Relaxed structures: PbCd3Se4

In PbCd3Se4, every Se atom was replaced by S or Te. Each began in the structure of PbCd3Se4, and the atoms and the lattice relaxed within its symmetry.

PbCd3Se4 (Cm), relaxed in HSE06 (our DFT code):
{"group": "Cm", "cell": {"a": 15.736, "b": 4.416, "c": 7.255, "beta": 108.57}, "sites": [["Cd", "2a", 0.0195, 0.5, 0.1952], ["Cd", "2a", 0.2371, 0, 0.5589], ["Cd", "2a", 0.4817, 0.5, 0.6857], ["Pb", "2a", 0.2733, 0.5, 0.0218], ["Se", "2a", 0.1605, 0, 0.8363], ["Se", "2a", 0.2002, 0.5, 0.3386], ["Se", "2a", 0.4169, 0, 0.801], ["Se", "2a", 0.4625, 0.5, 0.3142]]}

PbCd3Se4 (Cm), relaxed in vdW-DF3-opt2 (Quantum ESPRESSO):
{"group": "Cm", "cell": {"a": 15.466, "b": 4.402, "c": 7.156, "beta": 106.58}, "sites": [["Cd", "2a", 0.0206, 0, 0.3106], ["Cd", "2a", 0.2675, 0.5, 0.4458], ["Cd", "2a", 0.4755, 0, 0.802], ["Pb", "2a", 0.2199, 0, 0.9957], ["Se", "2a", 0.0396, 0, 0.6855], ["Se", "2a", 0.088, 0.5, 0.1902], ["Se", "2a", 0.2953, 0, 0.6657], ["Se", "2a", 0.3418, 0.5, 0.1529]]}

PbCd3Se4 (Cm), relaxed in r2SCAN+rVV10 (our DFT code):
{"group": "Cm", "cell": {"a": 15.269, "b": 4.412, "c": 7.062, "beta": 106.41}, "sites": [["Cd", "2a", 0.0226, 0, 0.3178], ["Cd", "2a", 0.2712, 0.5, 0.4398], ["Cd", "2a", 0.4742, 0, 0.8152], ["Pb", "2a", 0.2201, 0, 0.9898], ["Se", "2a", 0.0341, 0, 0.691], ["Se", "2a", 0.0886, 0.5, 0.1979], ["Se", "2a", 0.2935, 0, 0.6553], ["Se", "2a", 0.3439, 0.5, 0.1415]]}

PbCd3Se4 (Cm), relaxed in r2SCANh (our DFT code):
{"group": "Cm", "cell": {"a": 15.567, "b": 4.41, "c": 7.181, "beta": 107.74}, "sites": [["Cd", "2a", 0.0214, 0.5, 0.1922], ["Cd", "2a", 0.2348, 0, 0.5588], ["Cd", "2a", 0.4802, 0.5, 0.6855], ["Pb", "2a", 0.2756, 0.5, 0.0174], ["Se", "2a", 0.1589, 0, 0.8429], ["Se", "2a", 0.2022, 0.5, 0.3398], ["Se", "2a", 0.4148, 0, 0.8018], ["Se", "2a", 0.4637, 0.5, 0.3135]]}

PbCd3Se4 (Cm), relaxed in LDA (CP2K):
{"group": "Cm", "cell": {"a": 15.241, "b": 4.319, "c": 7.034, "beta": 107.0}, "sites": [["Cd", "2a", 0.0194, 0, 0.3073], ["Cd", "2a", 0.2645, 0.5, 0.4466], ["Cd", "2a", 0.4776, 0, 0.8011], ["Pb", "2a", 0.2214, 0, 0.9935], ["Se", "2a", 0.0411, 0, 0.6839], ["Se", "2a", 0.0874, 0.5, 0.1905], ["Se", "2a", 0.2968, 0, 0.6695], ["Se", "2a", 0.3403, 0.5, 0.1559]]}

PbCd3S4 (Cm), relaxed in r2SCANh (our DFT code):
{"group": "Cm", "cell": {"a": 14.894, "b": 4.26, "c": 6.889, "beta": 107.94}, "sites": [["Cd", "2a", 0.0203, 0, 0.3177], ["Cd", "2a", 0.2671, 0.5, 0.4405], ["Cd", "2a", 0.4794, 0, 0.8149], ["Pb", "2a", 0.225, 0, 0.9765], ["S", "2a", 0.0318, 0, 0.6871], ["S", "2a", 0.0854, 0.5, 0.2034], ["S", "2a", 0.2978, 0, 0.6547], ["S", "2a", 0.3414, 0.5, 0.1535]]}

PbCd3S4 (Cm), relaxed in LDA (CP2K):
{"group": "Cm", "cell": {"a": 14.626, "b": 4.181, "c": 6.765, "beta": 107.28}, "sites": [["Cd", "2a", 0.0192, 0, 0.3092], ["Cd", "2a", 0.2665, 0.5, 0.4466], ["Cd", "2a", 0.4791, 0, 0.8087], ["Pb", "2a", 0.2221, 0, 0.9857], ["S", "2a", 0.0365, 0, 0.6837], ["S", "2a", 0.0873, 0.5, 0.1965], ["S", "2a", 0.2976, 0, 0.6649], ["S", "2a", 0.34, 0.5, 0.153]]}

PbCd3Te4 (Cm), unstable to distortion according to a learned potential, relaxed in PBEsol (our DFT code):
{"group": "Cm", "cell": {"a": 16.405, "b": 4.614, "c": 7.557, "beta": 107.04}, "sites": [["Cd", "2a", 0.0208, 0, 0.3036], ["Cd", "2a", 0.2642, 0.5, 0.4488], ["Cd", "2a", 0.4756, 0, 0.7908], ["Pb", "2a", 0.2192, 0, 0.0031], ["Te", "2a", 0.0429, 0, 0.6806], ["Te", "2a", 0.0882, 0.5, 0.1837], ["Te", "2a", 0.2957, 0, 0.6746], ["Te", "2a", 0.3417, 0.5, 0.163]]}

PbCd3Te4 (Cm), unstable to distortion according to a learned potential, relaxed in r2SCAN (our DFT code):
{"group": "Cm", "cell": {"a": 16.776, "b": 4.676, "c": 7.706, "beta": 107.94}, "sites": [["Cd", "2a", 0.0193, 0, 0.3103], ["Cd", "2a", 0.2612, 0.5, 0.4419], ["Cd", "2a", 0.4784, 0, 0.7981], ["Pb", "2a", 0.2247, 0, 0.9876], ["Te", "2a", 0.0409, 0, 0.684], ["Te", "2a", 0.0843, 0.5, 0.1927], ["Te", "2a", 0.2985, 0, 0.6673], ["Te", "2a", 0.3409, 0.5, 0.1663]]}

PbCd3Te4 (Cm), unstable to distortion according to a learned potential, relaxed in vdW-DF3-opt2 (Quantum ESPRESSO):
{"group": "Cm", "cell": {"a": 16.594, "b": 4.649, "c": 7.645, "beta": 106.79}, "sites": [["Cd", "2a", 0.0208, 0, 0.3043], ["Cd", "2a", 0.263, 0.5, 0.4485], ["Cd", "2a", 0.4748, 0, 0.7881], ["Pb", "2a", 0.2198, 0, 0.0042], ["Te", "2a", 0.0446, 0, 0.6815], ["Te", "2a", 0.0882, 0.5, 0.1826], ["Te", "2a", 0.2954, 0, 0.6755], ["Te", "2a", 0.3417, 0.5, 0.1635]]}

PbCd3Te4 (Cm), unstable to distortion according to a learned potential, relaxed in r2SCAN+rVV10 (our DFT code):
{"group": "Cm", "cell": {"a": 16.518, "b": 4.644, "c": 7.591, "beta": 106.95}, "sites": [["Cd", "2a", 0.0209, 0, 0.3082], ["Cd", "2a", 0.2635, 0.5, 0.4441], ["Cd", "2a", 0.4756, 0, 0.7964], ["Pb", "2a", 0.2211, 0, 0.9976], ["Te", "2a", 0.0415, 0, 0.6839], ["Te", "2a", 0.0873, 0.5, 0.1884], ["Te", "2a", 0.2958, 0, 0.6693], ["Te", "2a", 0.3424, 0.5, 0.1603]]}

PbCd3Te4 (Cm), unstable to distortion according to a learned potential, relaxed in r2SCANh (our DFT code):
{"group": "Cm", "cell": {"a": 16.771, "b": 4.667, "c": 7.702, "beta": 108.08}, "sites": [["Cd", "2a", 0.0211, 0.5, 0.2013], ["Cd", "2a", 0.2392, 0, 0.5586], ["Cd", "2a", 0.481, 0.5, 0.6891], ["Pb", "2a", 0.2746, 0.5, 0.0143], ["Te", "2a", 0.1594, 0, 0.8331], ["Te", "2a", 0.2011, 0.5, 0.3331], ["Te", "2a", 0.4162, 0, 0.8062], ["Te", "2a", 0.4593, 0.5, 0.3159]]}

PbCd3Te4 (Cm), unstable to distortion according to a learned potential, relaxed in LDA (CP2K):
{"group": "Cm", "cell": {"a": 16.333, "b": 4.57, "c": 7.521, "beta": 107.2}, "sites": [["Cd", "2a", 0.0198, 0, 0.3025], ["Cd", "2a", 0.2616, 0.5, 0.4488], ["Cd", "2a", 0.4769, 0, 0.7912], ["Pb", "2a", 0.221, 0, 0], ["Te", "2a", 0.0446, 0, 0.6802], ["Te", "2a", 0.0874, 0.5, 0.1839], ["Te", "2a", 0.2966, 0, 0.6771], ["Te", "2a", 0.3404, 0.5, 0.1646]]}

PbCd3S4 (Cm), held on the lattice of PbCd3Se4, relaxed in HSE06 (our DFT code):
{"group": "Cm", "cell": {"a": 15.723, "b": 4.417, "c": 7.251, "beta": 108.51}, "sites": [["Cd", "2a", 0.0121, 0.5, 0.1861], ["Cd", "2a", 0.2454, 0, 0.5732], ["Cd", "2a", 0.4888, 0.5, 0.669], ["Pb", "2a", 0.2595, 0.5, 0.0498], ["S", "2a", 0.1648, 0, 0.8338], ["S", "2a", 0.1933, 0.5, 0.3603], ["S", "2a", 0.426, 0, 0.7806], ["S", "2a", 0.4618, 0.5, 0.299]]}

PbCd3S4 (Cm), held on the lattice of PbCd3Se4, relaxed in PBEsol (our DFT code):
{"group": "Cm", "cell": {"a": 15.31, "b": 4.37, "c": 7.081, "beta": 106.95}, "sites": [["Cd", "2a", 0.0143, 0.5, 0.187], ["Cd", "2a", 0.2437, 0, 0.5686], ["Cd", "2a", 0.487, 0.5, 0.6738], ["Pb", "2a", 0.2646, 0.5, 0.0391], ["S", "2a", 0.1625, 0, 0.8374], ["S", "2a", 0.1949, 0.5, 0.3571], ["S", "2a", 0.423, 0, 0.7868], ["S", "2a", 0.4618, 0.5, 0.302]]}

PbCd3S4 (Cm), held on the lattice of PbCd3Se4, relaxed in r2SCAN (our DFT code):
{"group": "Cm", "cell": {"a": 15.571, "b": 4.418, "c": 7.184, "beta": 107.64}, "sites": [["Cd", "2a", 0.0136, 0.5, 0.1858], ["Cd", "2a", 0.244, 0, 0.5704], ["Cd", "2a", 0.4873, 0.5, 0.6721], ["Pb", "2a", 0.2625, 0.5, 0.0433], ["S", "2a", 0.163, 0, 0.8364], ["S", "2a", 0.1947, 0.5, 0.3582], ["S", "2a", 0.4237, 0, 0.7841], ["S", "2a", 0.4629, 0.5, 0.3014]]}

PbCd3S4 (Cm), held on the lattice of PbCd3Se4, relaxed in r2SCANh (our DFT code):
{"group": "Cm", "cell": {"a": 15.569, "b": 4.411, "c": 7.181, "beta": 107.73}, "sites": [["Cd", "2a", 0.0127, 0, 0.328], ["Cd", "2a", 0.256, 0.5, 0.4297], ["Cd", "2a", 0.4865, 0, 0.8138], ["Pb", "2a", 0.2379, 0, 0.9565], ["S", "2a", 0.0368, 0, 0.6982], ["S", "2a", 0.0763, 0.5, 0.2161], ["S", "2a", 0.3052, 0, 0.6421], ["S", "2a", 0.3369, 0.5, 0.1639]]}

PbCd3S4 (Cm), held on the lattice of PbCd3Se4, relaxed in LDA (CP2K):
{"group": "Cm", "cell": {"a": 15.242, "b": 4.319, "c": 7.035, "beta": 107.02}, "sites": [["Cd", "2a", 0.0138, 0.5, 0.1859], ["Cd", "2a", 0.2439, 0, 0.5668], ["Cd", "2a", 0.4877, 0.5, 0.677], ["Pb", "2a", 0.2653, 0.5, 0.0386], ["S", "2a", 0.1636, 0, 0.8394], ["S", "2a", 0.1948, 0.5, 0.3512], ["S", "2a", 0.4225, 0, 0.7888], ["S", "2a", 0.4602, 0.5, 0.304]]}
